Relaxed structures: Cu3Se2

In Cu3Se2, every Cu atom was replaced by Ag or Au. Each began in the structure of Cu3Se2, and the atoms and the lattice relaxed within its symmetry.

Cu3Se2 (P-421m), relaxed in r2SCAN (VASP):
{"group": "P-42_1m", "cell": {"a": 6.333, "c": 4.327}, "sites": [["Cu", "2a", 0, 0, 0], ["Cu", "4e", 0.1456, 0.6456, 0.2411], ["Se", "4e", 0.2301, 0.2699, 0.2639]]}

Ag3Se2 (P-421m), relaxed in PBEsol (VASP):
{"group": "P-42_1m", "cell": {"a": 6.843, "c": 4.711}, "sites": [["Ag", "2a", 0, 0, 0], ["Ag", "4e", 0.1488, 0.6488, 0.2503], ["Se", "4e", 0.2315, 0.2685, 0.2598]]}

Au3Se2 (P-421m), unstable to distortion according to a learned potential, relaxed in r2SCAN (VASP):
{"group": "P-42_1m", "cell": {"a": 6.824, "c": 4.832}, "sites": [["Au", "2a", 0, 0, 0], ["Au", "4e", 0.1542, 0.6542, 0.2447], ["Se", "4e", 0.2412, 0.2588, 0.2701]]}

Ag3Se2 (P-421m), held on the lattice of Cu3Se2, relaxed in r2SCAN (VASP):
{"group": "P-42_1m", "cell": {"a": 6.334, "c": 4.323}, "sites": [["Ag", "2a", 0, 0, 0], ["Ag", "4e", 0.1438, 0.6438, 0.1862], ["Se", "4e", 0.2341, 0.2659, 0.3222]]}

Ag3Se2 (P-421m), held on the lattice of Cu3Se2, relaxed in PBEsol (VASP):
{"group": "P-42_1m", "cell": {"a": 6.239, "c": 4.333}, "sites": [["Ag", "2a", 0, 0, 0], ["Ag", "4e", 0.1448, 0.3552, 0.7985], ["Se", "4e", 0.2396, 0.7396, 0.6902]]}
